Relaxed structures: AgCuI2

Films of AgCuI2 with (11-20) faces were cut to different thicknesses. Each has the bulk's composition, and bare surfaces. Indices refer to the conventional cell of the ordered crystal (P3m1). The in-plane lattice was held at the bulk's, and all atoms relaxed.

The (11-20) surface of AgCuI2 (P3m1), 4.3 Å film, relaxed in PBEsol:
8
Lattice="7.3149 0 0 0 7.4814 0 0 0 15.16" pbc="T T F"
I 0.28 1.289 6.152
I 3.696 3.711 6.496
Cu 2.546 1.576 7.149
Ag 6.279 3.398 7.299
Ag 6.279 7.139 7.861
Cu 2.546 5.317 8.011
I 3.696 7.452 8.664
I 0.28 5.03 9.008

The (11-20) surface of AgCuI2 (P3m1), 6.5 Å film, relaxed in PBEsol:
12
Lattice="7.3149 0 0 0 7.4814 0 0 0 17.3201" pbc="T T F"
I 0.354 1.145 6.226
I 3.666 3.86 6.404
Ag 6.182 3.192 7.203
Cu 2.507 1.83 7.364
I 3.732 0.025 8.66
Ag 6.467 0.545 8.66
Cu 2.579 4.16 8.66
I 0.209 5.141 8.66
Cu 2.507 1.83 9.956
Ag 6.182 3.192 10.117
I 3.666 3.86 10.916
I 0.354 1.145 11.094

The (11-20) surface of AgCuI2 (P3m1), 8.6 Å film, relaxed in PBEsol:
16
Lattice="7.3149 0 0 0 7.4814 0 0 0 19.4801" pbc="T T F"
I 0.26 1.115 6.064
I 3.669 3.741 6.691
Cu 2.425 1.628 7.155
Ag 6.22 3.06 7.405
Ag 6.413 0.302 8.45
I 3.631 7.464 8.641
I 0.202 5.129 8.7
Cu 2.782 4.993 8.75
Cu 2.782 1.253 10.73
I 0.202 1.388 10.78
I 3.631 3.724 10.839
Ag 6.413 4.042 11.03
Ag 6.22 6.8 12.075
Cu 2.425 5.369 12.325
I 3.669 0 12.79
I 0.26 4.856 13.416

The (11-20) surface of AgCuI2 (P3m1), 10.8 Å film, relaxed in PBEsol:
20
Lattice="7.3149 0 0 0 7.4814 0 0 0 21.6402" pbc="T T F"
I 0.268 1.115 6.105
I 3.679 3.716 6.676
Cu 2.428 1.623 7.212
Ag 6.197 3.022 7.484
Ag 6.377 0.267 8.449
I 0.207 5.137 8.629
Cu 2.771 4.99 8.697
I 3.611 7.471 8.736
I 0.2 1.275 10.82
Cu 2.786 1.304 10.82
I 3.59 3.762 10.82
Ag 6.357 3.818 10.82
Cu 2.771 4.99 12.943
I 3.611 7.471 12.904
I 0.207 5.137 13.011
Ag 6.377 0.267 13.191
Ag 6.197 3.022 14.156
Cu 2.428 1.623 14.428
I 3.679 3.716 14.964
I 0.268 1.115 15.535
